PrMnSb (Pnma)

The starting structure is that of ErRuGe (Pnma), with Er replaced by Pr, Ru replaced by Mn, and Ge replaced by Sb.

Method
VASP relaxed the atoms and the lattice in PBE, with PBE PAW potentials (Mn_pv, Sb, Pr_3), a 520 eV cutoff, Gaussian smearing of 0.1 eV and 4×6×3 k-points along the computed cell's own vectors. The spins are collinear and spin–orbit coupling is left out, so no moment has an orbital part. An atom's moment is the part within a sphere round it, so the atoms' moments needn't add up to the cell's. In a test, such moments on V to Ni lay typically 0.2 to 0.4 μB from measured ordered moments. In a test, a search of spin orders like the one below ended with antiparallel spins for three in four known antiferromagnets, and with parallel ones for seven in eight ferromagnets.

Computing times, on virtual CPUs of a shared Intel Xeon server
Method | k-points | Work | Runs | Total CPU time
PBE (VASP) | 4×6×3 | 1 cell of 12 atoms, relaxed | 12 | 8.6 h
A total includes any relaxation, mostly from another method's geometry, and further runs for band edges, spin states, other properties or references, whose cells and meshes can differ.

The 4f electrons of Pr are frozen in the core, as in Pr³⁺, so no computed moment includes theirs. By Hund's rules the free ion has 3.2 μB, from spin and orbit together, and a crystal's field can lower that. The PBE formation energy is against the pure elements, each relaxed by the same method, and has no fitted corrections. In a test on known compounds, such values lay typically 0.05 eV per atom from measured enthalpies, and over 0.18 in one case of ten. It doesn't show whether the crystal is stable against other compounds.

Results
Net spin moment of the 12-atom cell, without the 4f electrons of Pr: PBE gives 12.19 μB
Formation energy: PBE gives −0.490 eV/atom
Volume: PBE gives 24.24 Å³ per atom

In PBE the state given has parallel spins, and no gap or one of under 0.1 eV. Its spins started with sizes of 4 μB on Mn. The crystal was first relaxed from a start with parallel spins, and two other patterns of signs were then tried at that geometry. The first state is the one given. The nearest other had antiparallel spins that cancel, and lay 11 meV per atom of Mn above it. An order that wasn't tried may lie lower. The relaxation kept the symmetry of the atoms and their starting spins. Any distortions of under 0.02 Å were then averaged out.

Structure
The crystal is orthorhombic, Pnma (No. 62), with a = 7.706 Å, b = 4.478 Å, c = 8.429 Å. These and the sites are of the conventional cell, and the computed one has 12 atoms.

Element | Site | Position | Spin moment in PBE, without the 4f electrons of Pr (μB)
Mn | 4c | 0.1309, 1/4, 0.9437 | 3.40
Sb | 4c | 0.2264, 3/4, 0.1167 | −0.02
Pr | 4c | 0.0164, 1/4, 0.3138 | −0.22